Crystal record: BaLa2InN (P4/mmm)

BaLa2InN was derived from SrLa2InN (P4/mmm) by replacing Sr by Ba.

Method
The geometry is from r2SCAN (our DFT code, 500 eV cutoff) under symmetry constraints. Values from the hybrid HSE06 (our DFT code) follow a separate relaxation.

Computing times, on virtual CPUs of a shared AMD EPYC server
Method | k-points | One run
r2SCAN (our DFT code) | 7×7×7 | 27 s on 1 CPU
r2SCAN+SOC (our DFT code) | 7×7×7 | 56 s on 1 CPU
MS-B86bl (VASP) | 7×7×7 | not given
HSE06 (our DFT code) | 6×6×6 | 78 s on 2 CPUs
One run is the wall time to compute the 5-atom cell from scratch, at fixed geometry with those k-points, plus any analysis of its bands, orbitals and charges, which differs between methods.

A machine-learned potential finds that this structure, once disturbed, distorts and gains at least 23 meV per atom. The plasma energy is the unscreened one, from the bands' slopes on the Fermi surface, which was sampled on a fine grid of its own, and not on the k-mesh. It is not the plasmon's energy, which is shifted by transitions between bands. Among metals that have been measured, Drude fits to optical data mostly come within 10% of such values for simple and noble metals. They are up to about 40% lower for transition metals and their compounds, and lower still for strongly correlated ones. The mean over directions is a root mean square. The product ρλ of resistivity and mean free path follows from the Fermi surface alone, which was sampled on a fine grid of its own, and not on the k-mesh. It assumes one mean free path λ for all electrons, and gives neither ρ nor λ by itself. The smaller it is, the less resistivity a thin film's or wire's surfaces add. As a guide to real films it is rough: among metals that have been measured, fits to resistivity against thickness match it for some, and are larger for most, at times tenfold. The mean over directions is a harmonic one. HSE06 tends to make a metal's bands too wide and its moments too large, so a GGA is often nearer to measurement.

Properties
Formation energy (eV/atom): r2SCAN gives −0.828, HSE06 gives −0.734
Volume per atom (Å³): r2SCAN gives 29.37, HSE06 gives 29.33
Drude plasma energy (mean over directions), in eV: r2SCAN gives 2.45
Resistivity times mean free path, ρλ (mean over directions), in 10⁻¹⁶ Ω m²: r2SCAN gives 31.6

It has no band gap in r2SCAN, and the states at the Fermi level are mainly La d and In p. It has none in HSE06 either. PBEsol in our DFT code disagrees on the resistivity times mean free path, ρλ (mean over directions), giving 21.2 × 10⁻¹⁶ Ω m². LDA in the program GPAW has no result, as it didn't converge within the allowed steps.

Stability
At 0 K, PBEsol in our DFT code finds it unstable, with imaginary vibration at the zone centre (down to 28i cm⁻¹).

Structure
data_BaLa2InN
_symmetry_space_group_name_H-M 'P4/mmm'
_symmetry_Int_Tables_number 123
_cell_length_a 5.158
_cell_length_b 5.158
_cell_length_c 5.518
_cell_angle_alpha 90
_cell_angle_beta 90
_cell_angle_gamma 90
loop_
_atom_site_label
_atom_site_fract_x
_atom_site_fract_y
_atom_site_fract_z
N1 0 0 0.5
Ba1 0 0 0
In1 0.5 0.5 0
La1 0 0.5 0.5